Relaxed structures: Si6GeSn5

Shear strain was applied to Si6GeSn5 between [010] and [001]. The strain is the decrease of the right angle between them, in hundredths of a radian. Indices refer to the conventional cell of the ordered crystal (Cm). Only the atoms relaxed in the strained cells.

Si6GeSn5 (Cm), relaxed in PBEsol (GPAW):
{"group": "Cm", "cell": {"a": 11.534, "b": 4.178, "c": 13.793, "beta": 94.5}, "sites": [["Ge", "2a", 0.0149, 0, 0.4186], ["Si", "2a", 0.0719, 0.5, 0.8465], ["Si", "2a", 0.2476, 0.5, 0.9502], ["Si", "2a", 0.2538, 0, 0.0445], ["Si", "2a", 0.2694, 0.5, 0.5643], ["Si", "2a", 0.43, 0, 0.1475], ["Si", "2a", 0.4718, 0.5, 0.5882], ["Sn", "2a", 0.0421, 0, 0.0969], ["Sn", "2a", 0.0817, 0.5, 0.6596], ["Sn", "2a", 0.2371, 0, 0.4525], ["Sn", "2a", 0.4199, 0, 0.3332], ["Sn", "2a", 0.4598, 0.5, 0.8979]]}

Si6GeSn5 (Cm), relaxed in PBE+D3(BJ) (VASP):
{"group": "Cm", "cell": {"a": 11.589, "b": 4.193, "c": 13.836, "beta": 95.11}, "sites": [["Ge", "2a", 0.0133, 0, 0.4186], ["Si", "2a", 0.0714, 0.5, 0.8466], ["Si", "2a", 0.2469, 0.5, 0.95], ["Si", "2a", 0.255, 0, 0.0443], ["Si", "2a", 0.271, 0.5, 0.5653], ["Si", "2a", 0.431, 0, 0.1471], ["Si", "2a", 0.4724, 0.5, 0.5884], ["Sn", "2a", 0.0441, 0, 0.0977], ["Sn", "2a", 0.0835, 0.5, 0.6599], ["Sn", "2a", 0.2361, 0, 0.4528], ["Sn", "2a", 0.417, 0, 0.3324], ["Sn", "2a", 0.4583, 0.5, 0.8969]]}

Si6GeSn5 (Cm), relaxed in SCAN (VASP):
{"group": "Cm", "cell": {"a": 11.569, "b": 4.186, "c": 13.836, "beta": 94.9}, "sites": [["Ge", "2a", 0.0145, 0, 0.4186], ["Si", "2a", 0.072, 0.5, 0.8466], ["Si", "2a", 0.2474, 0.5, 0.95], ["Si", "2a", 0.2537, 0, 0.0449], ["Si", "2a", 0.2708, 0.5, 0.5635], ["Si", "2a", 0.4295, 0, 0.1481], ["Si", "2a", 0.4725, 0.5, 0.5873], ["Sn", "2a", 0.0422, 0, 0.0976], ["Sn", "2a", 0.0829, 0.5, 0.6593], ["Sn", "2a", 0.2364, 0, 0.4524], ["Sn", "2a", 0.4186, 0, 0.3338], ["Sn", "2a", 0.4595, 0.5, 0.8979]]}

Si6GeSn5 (Cm), relaxed in LDA (CP2K):
{"group": "Cm", "cell": {"a": 11.423, "b": 4.126, "c": 13.615, "beta": 94.51}, "sites": [["Ge", "2a", 0.016, 0, 0.4181], ["Si", "2a", 0.0714, 0.5, 0.8458], ["Si", "2a", 0.248, 0.5, 0.9494], ["Si", "2a", 0.2533, 0, 0.0457], ["Si", "2a", 0.269, 0.5, 0.5633], ["Si", "2a", 0.4303, 0, 0.1488], ["Si", "2a", 0.472, 0.5, 0.5879], ["Sn", "2a", 0.0415, 0, 0.097], ["Sn", "2a", 0.0811, 0.5, 0.6588], ["Sn", "2a", 0.2369, 0, 0.4521], ["Sn", "2a", 0.4203, 0, 0.3348], ["Sn", "2a", 0.4602, 0.5, 0.8983]]}

Si6GeSn5 (Cm), +2.25% shear strain between [010] and [001], relaxed in PBEsol (GPAW):
12
Lattice="2.0941 0.4789 -5.7489 -2.0838 0.4319 -5.749 0.1552 13.7928 0.0062" pbc="T T T"
Ge 0.095 6.671 -11.324
Sn 0 2.209 -11.013
Sn 0.094 6.937 -8.769
Si 0.001 1.294 -8.579
Sn 0.096 5.125 -6.669
Si -0.009 2.555 -6.553
Si 0.174 12.065 -4.916
Sn 0.07 9.479 -4.805
Si 0.163 13.335 -2.895
Si 0.073 7.993 -2.649
Sn 0.166 12.42 -0.456
Si 0.069 8.14 -0.321

Si6GeSn5 (Cm), +2.25% shear strain between [010] and [001], relaxed in PBE+D3(BJ) (VASP):
12
Lattice="2.1015 0.5106 -5.7732 -2.0911 0.4634 -5.773 0.1557 13.8388 -0.066" pbc="T T T"
Ge 0.102 6.754 -11.419
Sn -0.004 2.283 -11.046
Sn 0.089 7.013 -8.849
Si 0.001 1.339 -8.606
Sn 0.103 5.169 -6.753
Si -0.013 2.593 -6.581
Si 0.18 12.131 -5.004
Sn 0.066 9.537 -4.852
Si 0.165 13.393 -2.985
Si 0.068 8.045 -2.681
Sn 0.172 12.451 -0.54
Si 0.065 8.17 -0.357

Si6GeSn5 (Cm), +2.25% shear strain between [010] and [001], relaxed in LDA (CP2K):
12
Lattice="2.0681 0.4741 -5.694 -2.058 0.4277 -5.694 0.1532 13.6142 0.0028" pbc="T T T"
Ge 0.092 6.58 -11.205
Sn 0.001 2.185 -10.914
Sn 0.093 6.844 -8.689
Si 0.002 1.295 -8.503
Sn 0.091 5.08 -6.602
Si -0.007 2.541 -6.487
Si 0.174 11.9 -4.878
Sn 0.068 9.347 -4.768
Si 0.162 13.153 -2.867
Si 0.072 7.877 -2.629
Sn 0.167 12.265 -0.451
Si 0.065 8.029 -0.318

Si6GeSn5 (Cm), +4.5% shear strain between [010] and [001], relaxed in PBEsol (GPAW):
12
Lattice="2.0992 0.5024 -5.7489 -2.0786 0.4084 -5.749 0.3103 13.7928 0.0062" pbc="T T T"
Ge 0.192 6.671 -11.323
Sn -0.002 2.209 -11.014
Sn 0.18 6.941 -8.768
Si 0.004 1.295 -8.579
Sn 0.193 5.125 -6.671
Si -0.019 2.559 -6.555
Si 0.355 12.06 -4.915
Sn 0.139 9.478 -4.804
Si 0.329 13.333 -2.895
Si 0.139 7.99 -2.648
Sn 0.338 12.418 -0.456
Si 0.136 8.141 -0.321

Si6GeSn5 (Cm), +4.5% shear strain between [010] and [001], relaxed in PBE+D3(BJ) (VASP):
12
Lattice="2.1067 0.5342 -5.7733 -2.086 0.4399 -5.7729 0.3114 13.8388 -0.066" pbc="T T T"
Sn -0.008 2.284 -11.045
Sn 0.172 7.014 -8.85
Si 0.003 1.34 -8.605
Sn 0.209 5.167 -6.756
Si -0.025 2.597 -6.582
Ge -1.9 6.22 -5.646
Si 0.361 12.127 -5.002
Sn 0.136 9.538 -4.852
Si 0.33 13.392 -2.983
Si 0.13 8.043 -2.682
Sn 0.345 12.451 -0.538
Si 0.134 8.17 -0.358

Si6GeSn5 (Cm), +4.5% shear strain between [010] and [001], relaxed in LDA (CP2K):
12
Lattice="2.0732 0.4973 -5.694 -2.0529 0.4045 -5.694 0.3065 13.6142 0.0028" pbc="T T T"
Ge 0.184 6.581 -11.207
Sn 0.002 2.184 -10.914
Sn 0.184 6.844 -8.69
Si 0.004 1.295 -8.502
Sn 0.182 5.078 -6.604
Si -0.013 2.542 -6.487
Si 0.346 11.899 -4.876
Sn 0.137 9.35 -4.766
Si 0.325 13.153 -2.866
Si 0.144 7.876 -2.629
Sn 0.331 12.263 -0.451
Si 0.133 8.031 -0.318

Si6GeSn5 (Cm), +6.75% shear strain between [010] and [001], relaxed in PBEsol (GPAW):
12
Lattice="2.1044 0.5259 -5.7489 -2.0735 0.3849 -5.749 0.4655 13.7928 0.0062" pbc="T T T"
Ge 0.287 6.671 -11.324
Sn -0.001 2.21 -11.014
Sn 0.269 6.944 -8.769
Si 0.006 1.295 -8.579
Sn 0.288 5.123 -6.674
Si -0.026 2.563 -6.557
Si 0.53 12.055 -4.912
Sn 0.211 9.481 -4.802
Si 0.493 13.332 -2.894
Si 0.208 7.988 -2.648
Sn 0.506 12.417 -0.455
Si 0.206 8.142 -0.321

Si6GeSn5 (Cm), +6.75% shear strain between [010] and [001], relaxed in PBE+D3(BJ) (VASP):
12
Lattice="2.1118 0.5578 -5.7734 -2.0808 0.4163 -5.7727 0.4671 13.8388 -0.066" pbc="T T T"
Sn -0.007 2.283 -11.045
Sn 0.26 7.015 -8.85
Si 0.005 1.34 -8.604
Sn 0.308 5.162 -6.759
Si -0.033 2.6 -6.584
Ge -1.807 6.196 -5.647
Si 0.536 12.124 -4.999
Sn 0.208 9.542 -4.85
Si 0.494 13.392 -2.984
Si 0.198 8.042 -2.682
Sn 0.511 12.449 -0.538
Si 0.204 8.172 -0.358

Si6GeSn5 (Cm), +6.75% shear strain between [010] and [001], relaxed in SCAN (VASP):
12
Lattice="2.1082 0.5467 -5.7657 -2.0772 0.4052 -5.7653 0.4663 13.8372 -0.0395" pbc="T T T"
Ge 0.278 6.732 -11.385
Sn 0.006 2.263 -11.046
Sn 0.279 6.984 -8.828
Si 0.009 1.332 -8.603
Sn 0.278 5.165 -6.723
Si -0.016 2.598 -6.584
Si 0.512 12.116 -4.962
Sn 0.221 9.526 -4.834
Si 0.494 13.387 -2.948
Si 0.219 8.013 -2.668
Sn 0.49 12.462 -0.499
Si 0.213 8.157 -0.344

Si6GeSn5 (Cm), +6.75% shear strain between [010] and [001], relaxed in LDA (CP2K):
12
Lattice="2.0783 0.5205 -5.694 -2.0478 0.3813 -5.694 0.4597 13.6142 0.0028" pbc="T T T"
Ge 0.274 6.581 -11.208
Sn 0.005 2.184 -10.913
Sn 0.277 6.844 -8.691
Si 0.007 1.294 -8.501
Sn 0.272 5.074 -6.608
Si -0.017 2.543 -6.488
Si 0.514 11.897 -4.873
Sn 0.211 9.354 -4.764
Si 0.486 13.154 -2.865
Si 0.217 7.876 -2.629
Sn 0.492 12.262 -0.45
Si 0.203 8.032 -0.319
